Relaxed structures: Sn2SSe

The S and Se atoms of Sn2SSe were arranged in different patterns on the sites that they share. All patterns used one cell of 16 atoms with 8 of these sites, and the atoms and the lattice relaxed.

Sn2SSe (Pmn21), relaxed in rev-vdW-DF2 (VASP):
{"group": "Pmn2_1", "cell": {"a": 4.117, "b": 11.537, "c": 4.378}, "sites": [["S", "2a", 0, 0.8997, 0.4862], ["Se", "2a", 0, 0.3943, 0.03], ["Sn", "2a", 0, 0.125, 0.3869], ["Sn", "2a", 0, 0.6341, 0.0968]]}

Sn2SSe (P21/c), relaxed in rev-vdW-DF2 (VASP):
{"group": "P2_1/c", "cell": {"a": 6.023, "b": 11.554, "c": 6.016, "beta": 93.51}, "sites": [["S", "4e", 0.3799, 0.1497, 0.3698], ["Se", "4e", 0.1148, 0.644, 0.6414], ["Sn", "4e", 0.0647, 0.6189, 0.172], ["Sn", "4e", 0.416, 0.1235, 0.8162]]}

Sn2SSe (Cm), relaxed in rev-vdW-DF2 (VASP):
{"group": "Cm", "cell": {"a": 8.767, "b": 8.241, "c": 11.536, "beta": 90.13}, "sites": [["S", "2a", 0.0115, 0, 0.6032], ["S", "2a", 0.25, 0, 0.0978], ["S", "4b", 0.4963, 0.2514, 0.8975], ["Se", "2a", 0.0197, 0.5, 0.6075], ["Se", "2a", 0.2418, 0.5, 0.105], ["Se", "4b", 0.2662, 0.2483, 0.3958], ["Sn", "2a", 0.0463, 0, 0.3744], ["Sn", "2a", 0.0506, 0.5, 0.3685], ["Sn", "2a", 0.1936, 0.5, 0.8687], ["Sn", "2a", 0.1967, 0, 0.8719], ["Sn", "4b", 0.3094, 0.2576, 0.6342], ["Sn", "4b", 0.4545, 0.2423, 0.124]]}
